Crystal record: Cs3La3TeS5 (Cm)

This crystal was built from CsLaTe2 (R3m) by replacing 83.3% of the Te by S in an ordered pattern.

The geometry is from r2SCAN (our DFT code, 500 eV cutoff) under symmetry constraints. Single-point runs followed with the hybrid HSE06 (our DFT code). Values from PBEsol (our DFT code) and the machine-learned potential MACE-MPA-0 follow a separate relaxation.

Computing times, on virtual CPUs of a shared AMD EPYC server
Method | k-points | One run
r2SCAN (our DFT code) | 4×4×3 | 91 s on 1 CPU
PBEsol (our DFT code) | 4×4×3 | 79 s on 1 CPU
r2SCAN+D3(BJ)-ATM (our DFT code) | 4×4×3 | 72 s on 1 CPU
TM (VASP) | 4×4×3 | not given
HSE06 (our DFT code) | 2×2×2 | 58 s on 1 CPU
MACE-MPA-0 | n/a | under 1 s on 1 CPU
One run is the wall time to compute the 12-atom cell from scratch, at fixed geometry with those k-points, plus any analysis of its bands, orbitals and charges, which differs between methods.

Spin-orbit coupling is left out of the properties listed below, though the crystal holds Te. The formation energy's elemental references include the S8 molecule.

Monoclinic, Cm (No. 8), with a = 7.601 Å, b = 13.153 Å, c = 8.710 Å, β = 107.1°
S 4b (0.272, 0.1668, 0.319), 4b (0.057, 0.1639, 0.677), 2a (0.568, 0, 0.682)
Te 2a (0.757, 0, 0.269)
Cs 4b (0.352, 0.3133, 0.997), 2a (0.290, 0, 0.999)
La 4b (0.161, 0.3286, 0.502), 2a (0.182, 0, 0.503)

Property | r2SCAN | HSE06 | PBEsol | MACE-MPA-0
Band gap (eV) | 2.80 | 3.22 | 2.33 | n/a
Formation energy (eV/atom) | −2.094 | n/a | −1.811 | −1.796
Volume per atom (Å³) | 34.67 | n/a | 33.12 | 35.17
Mean static permittivity | 12.5 | n/a | 13.3 | n/a
Bulk modulus (GPa) | n/a | n/a | n/a | 29
Long-wavelength refractive index | 2.15 | n/a | 2.29 | n/a

In r2SCAN the gap is indirect; the valence edge is mainly Te p and S p; the conduction edge is mainly La d. PBEsol in the program GPAW has no result, as it didn't converge within the allowed steps.

At 0 K, r2SCAN finds no imaginary vibration at the zone centre. Its r2SCAN energy of mixing from CsLaTe2 and CsLaS2 in the R3m structure is +16 meV/atom.